Crystal record: In7PAs5Sb (R3m)

This crystal was modelled from Ga7PAs5Sb (R3m; itself made from GaAs by substitution) by replacing Ga by In.

VASP relaxed the cell in PBEsol, with PBE PAW potentials (P, As, In_d, Sb), a 450 eV cutoff, Gaussian smearing of 0.02 eV. A copy was also relaxed with the machine-learned potential PET-OMAD-S.

Computing times, on virtual CPUs of a shared Intel Xeon server
Method | k-points | One run
PBEsol (VASP) | 6×6×6 | 3.4 min on 6 CPUs
TPSS (VASP) | 6×6×6 | 28 min on 4 CPUs
HSE03 (VASP) | 4×4×4 | 54 min on 16 CPUs
PET-OMAD-S | n/a | under 1 s on 1 CPU
One run is the wall time to compute the 14-atom cell from scratch, at fixed geometry with those k-points, plus any analysis of its bands, orbitals and charges, which differs between methods.

The formation energy's elemental references include orthorhombic P.

The crystal is trigonal (R3m). Its primitive cell in extended XYZ format, in Å:
14
Lattice="2.1642 -3.7485 0 -4.3284 0 0 0 2.499 -24.7731" pbc="T T T"
P 0 0 -23.934
In -2.164 -1.249 -24.69
In -2.164 -1.249 -3.42
In 0 -2.499 -6.922
In 0 0 -10.431
In -2.164 -1.249 -14.387
In -2.164 1.249 -17.876
In 0 0 -21.381
As 0 0 -2.558
As -2.164 -1.249 -6.06
As 0 -2.499 -9.565
As -2.164 -1.249 -17.007
As -2.164 1.249 -20.51
Sb 0 0 -13.249

Method | Formation energy (eV/atom) | Volume per atom (Å³) | Bulk modulus (GPa)
PBEsol | −0.159 | 28.71 | n/a
PET-OMAD-S | −0.166 | 28.68 | 53

It has no band gap in PBEsol.

At 0 K, PET-OMAD-S finds no imaginary vibration in a supercell of 56 atoms.